Relaxed structures: PtSn

The crystal structure of PtSn was changed from P63/mmc to CuPt type or CsCl type. The composition was held, and the atoms and the lattice relaxed within each structure's symmetry.

PtSn (P63/mmc), relaxed in PBEsol (VASP):
{"group": "P6_3/mmc", "cell": {"a": 4.124, "c": 5.44}, "sites": [["Pt", "2a", 0, 0, 0], ["Sn", "2c", "1/3", "2/3", 0.25]]}

PtSn (P63/mmc), relaxed in MS0 (VASP):
{"group": "P6_3/mmc", "cell": {"a": 4.112, "c": 5.396}, "sites": [["Pt", "2a", 0, 0, 0], ["Sn", "2c", "1/3", "2/3", 0.25]]}

PtSn (P63/mmc), relaxed in HSE06 (VASP):
{"group": "P6_3/mmc", "cell": {"a": 4.125, "c": 5.474}, "sites": [["Pt", "2a", 0, 0, 0], ["Sn", "2c", "1/3", "2/3", 0.25]]}

PtSn (P63/mmc), relaxed in AM05 (SIESTA):
{"group": "P6_3/mmc", "cell": {"a": 4.15, "c": 5.429}, "sites": [["Pt", "2a", 0, 0, 0], ["Sn", "2c", "1/3", "2/3", 0.25]]}

PtSn (Pm-3m), unstable to distortion according to a learned potential, relaxed in PBEsol (VASP):
{"group": "Pm-3m", "cell": {"a": 3.328}, "sites": [["Pt", "1b", 0.5, 0.5, 0.5], ["Sn", "1a", 0, 0, 0]]}

PtSn (Pm-3m), unstable to distortion according to a learned potential, relaxed in r2SCAN (VASP):
{"group": "Pm-3m", "cell": {"a": 3.348}, "sites": [["Pt", "1b", 0.5, 0.5, 0.5], ["Sn", "1a", 0, 0, 0]]}

PtSn (Pm-3m), unstable to distortion according to a learned potential, relaxed in MS0 (VASP):
{"group": "Pm-3m", "cell": {"a": 3.305}, "sites": [["Pt", "1b", 0.5, 0.5, 0.5], ["Sn", "1a", 0, 0, 0]]}

PtSn (Pm-3m), unstable to distortion according to a learned potential, relaxed in HSE06 (VASP):
{"group": "Pm-3m", "cell": {"a": 3.335}, "sites": [["Pt", "1b", 0.5, 0.5, 0.5], ["Sn", "1a", 0, 0, 0]]}

PtSn (Pm-3m), unstable to distortion according to a learned potential, relaxed in AM05 (SIESTA):
{"group": "Pm-3m", "cell": {"a": 3.338}, "sites": [["Pt", "1b", 0.5, 0.5, 0.5], ["Sn", "1a", 0, 0, 0]]}
